Relaxed structures: Ti3InC

In Ti3InC, every Ti atom was replaced by Sc or Ta. Each began in the structure of Ti3InC, and the atoms and the lattice relaxed within its symmetry.

Ti3InC (Pm-3m), relaxed in LDA (GPAW):
{"group": "Pm-3m", "cell": {"a": 4.16}, "sites": [["C", "1b", 0.5, 0.5, 0.5], ["In", "1a", 0, 0, 0], ["Ti", "3c", 0, 0.5, 0.5]]}

Ti3InC (Pm-3m), relaxed in r2SCAN (GPAW):
{"group": "Pm-3m", "cell": {"a": 4.232}, "sites": [["C", "1b", 0.5, 0.5, 0.5], ["In", "1a", 0, 0, 0], ["Ti", "3c", 0, 0.5, 0.5]]}

Ti3InC (Pm-3m), relaxed in rev-vdW-DF2 (CP2K):
{"group": "Pm-3m", "cell": {"a": 4.234}, "sites": [["C", "1b", 0.5, 0.5, 0.5], ["In", "1a", 0, 0, 0], ["Ti", "3c", 0, 0.5, 0.5]]}

Sc3InC (Pm-3m), relaxed in r2SCAN (GPAW):
{"group": "Pm-3m", "cell": {"a": 4.542}, "sites": [["C", "1b", 0.5, 0.5, 0.5], ["In", "1a", 0, 0, 0], ["Sc", "3c", 0, 0.5, 0.5]]}

Ta3InC (Pm-3m), unstable to distortion according to a learned potential, relaxed in LDA (GPAW):
{"group": "Pm-3m", "cell": {"a": 4.27}, "sites": [["C", "1b", 0.5, 0.5, 0.5], ["In", "1a", 0, 0, 0], ["Ta", "3c", 0, 0.5, 0.5]]}

Ta3InC (Pm-3m), unstable to distortion according to a learned potential, relaxed in r2SCAN (GPAW):
{"group": "Pm-3m", "cell": {"a": 4.329}, "sites": [["C", "1b", 0.5, 0.5, 0.5], ["In", "1a", 0, 0, 0], ["Ta", "3c", 0, 0.5, 0.5]]}

Ta3InC (Pm-3m), unstable to distortion according to a learned potential, relaxed in rev-vdW-DF2 (CP2K):
{"group": "Pm-3m", "cell": {"a": 4.331}, "sites": [["C", "1b", 0.5, 0.5, 0.5], ["In", "1a", 0, 0, 0], ["Ta", "3c", 0, 0.5, 0.5]]}

Sc3InC (Pm-3m), held on the lattice of Ti3InC, relaxed in PBEsol (VASP):
{"group": "Pm-3m", "cell": {"a": 4.2}, "sites": [["C", "1b", 0.5, 0.5, 0.5], ["In", "1a", 0, 0, 0], ["Sc", "3c", 0, 0.5, 0.5]]}

Sc3InC (Pm-3m), held on the lattice of Ti3InC, relaxed in LDA (GPAW):
{"group": "Pm-3m", "cell": {"a": 4.16}, "sites": [["C", "1b", 0.5, 0.5, 0.5], ["In", "1a", 0, 0, 0], ["Sc", "3c", 0, 0.5, 0.5]]}

Sc3InC (Pm-3m), held on the lattice of Ti3InC, relaxed in r2SCAN (GPAW):
{"group": "Pm-3m", "cell": {"a": 4.232}, "sites": [["C", "1b", 0.5, 0.5, 0.5], ["In", "1a", 0, 0, 0], ["Sc", "3c", 0, 0.5, 0.5]]}

Sc3InC (Pm-3m), held on the lattice of Ti3InC, relaxed in rev-vdW-DF2 (CP2K):
{"group": "Pm-3m", "cell": {"a": 4.234}, "sites": [["C", "1b", 0.5, 0.5, 0.5], ["In", "1a", 0, 0, 0], ["Sc", "3c", 0, 0.5, 0.5]]}
